Relaxed structures: TiVCo2Si2

Biaxial strain was applied to TiVCo2Si2 in the (001) plane. Positive strain is tensile. Indices refer to the conventional cell of the ordered crystal (Pmn21). The atoms and the rest of the lattice relaxed, so that the only stress is the imposed one.

TiVCo2Si2 (Pmn21), -1.5% biaxial strain in the (001) plane, relaxed in PBE:
{"group": "Pmn2_1", "cell": {"a": 3.567, "b": 5.943, "c": 6.959}, "sites": [["Co", "2a", 0, 0.3932, 0.9364], ["Co", "2a", 0, 0.9005, 0.562], ["Si", "2a", 0, 0.0125, 0.8779], ["Si", "2a", 0, 0.5268, 0.6208], ["Ti", "2a", 0, 0.7731, 0.1831], ["V", "2a", 0, 0.2772, 0.3198]]}

TiVCo2Si2 (Pmn21), -0.75% biaxial strain in the (001) plane, relaxed in PBE:
{"group": "Pmn2_1", "cell": {"a": 3.595, "b": 5.988, "c": 6.917}, "sites": [["Co", "2a", 0, 0.3924, 0.9368], ["Co", "2a", 0, 0.8992, 0.5616], ["Si", "2a", 0, 0.0129, 0.8785], ["Si", "2a", 0, 0.5269, 0.6203], ["Ti", "2a", 0, 0.7713, 0.184], ["V", "2a", 0, 0.2756, 0.3189]]}

TiVCo2Si2 (Pmn21), +0.75% biaxial strain in the (001) plane, relaxed in PBE:
{"group": "Pmn2_1", "cell": {"a": 3.649, "b": 6.079, "c": 6.837}, "sites": [["Co", "2a", 0, 0.3906, 0.9376], ["Co", "2a", 0, 0.8966, 0.561], ["Si", "2a", 0, 0.0138, 0.8799], ["Si", "2a", 0, 0.5269, 0.6189], ["Ti", "2a", 0, 0.7677, 0.1857], ["V", "2a", 0, 0.2723, 0.317]]}

TiVCo2Si2 (Pmn21), +1.5% biaxial strain in the (001) plane, relaxed in PBE:
{"group": "Pmn2_1", "cell": {"a": 3.676, "b": 6.124, "c": 6.799}, "sites": [["Co", "2a", 0, 0.3896, 0.9379], ["Co", "2a", 0, 0.8952, 0.5608], ["Si", "2a", 0, 0.0143, 0.8807], ["Si", "2a", 0, 0.5268, 0.6182], ["Ti", "2a", 0, 0.7659, 0.1864], ["V", "2a", 0, 0.2706, 0.3161]]}

TiVCo2Si2 (Pmn21), +1.5% biaxial strain in the (001) plane, other dimensions held, relaxed in PBE:
{"group": "Pmn2_1", "cell": {"a": 3.676, "b": 6.124, "c": 6.876}, "sites": [["Co", "2a", 0, 0.3901, 0.9375], ["Co", "2a", 0, 0.8961, 0.561], ["Si", "2a", 0, 0.014, 0.8803], ["Si", "2a", 0, 0.5271, 0.6185], ["Ti", "2a", 0, 0.7673, 0.1862], ["V", "2a", 0, 0.272, 0.3164]]}
